Relaxed structures: CdAs2O6

Biaxial strain was applied to CdAs2O6 in the (0001) plane. Positive strain is tensile. The atoms and the rest of the lattice relaxed, so that the only stress is the imposed one.

CdAs2O6 (P-31m), -1.5% biaxial strain in the (0001) plane, relaxed in PBEsol (VASP):
{"group": "P-31m", "cell": {"a": 4.807, "c": 4.957}, "sites": [["As", "2d", "1/3", "2/3", 0.5], ["Cd", "1a", 0, 0, 0], ["O", "6k", 0, 0.3733, 0.71]]}

CdAs2O6 (P-31m), -0.75% biaxial strain in the (0001) plane, relaxed in PBEsol (VASP):
{"group": "P-31m", "cell": {"a": 4.843, "c": 4.922}, "sites": [["As", "2d", "1/3", "2/3", 0.5], ["Cd", "1a", 0, 0, 0], ["O", "6k", 0, 0.3745, 0.7109]]}

CdAs2O6 (P-31m), +0.75% biaxial strain in the (0001) plane, relaxed in PBEsol (VASP):
{"group": "P-31m", "cell": {"a": 4.916, "c": 4.857}, "sites": [["As", "2d", "1/3", "2/3", 0.5], ["Cd", "1a", 0, 0, 0], ["O", "6k", 0, 0.3765, 0.7126]]}

CdAs2O6 (P-31m), +1.5% biaxial strain in the (0001) plane, relaxed in PBEsol (VASP):
{"group": "P-31m", "cell": {"a": 4.953, "c": 4.825}, "sites": [["As", "2d", "1/3", "2/3", 0.5], ["Cd", "1a", 0, 0, 0], ["O", "6k", 0, 0.3773, 0.7134]]}

CdAs2O6 (P-31m), +1.5% biaxial strain in the (0001) plane, other dimensions held, relaxed in PBEsol (VASP):
{"group": "P-31m", "cell": {"a": 4.953, "c": 4.885}, "sites": [["As", "2d", "1/3", "2/3", 0.5], ["Cd", "1a", 0, 0, 0], ["O", "6k", 0, 0.377, 0.7113]]}
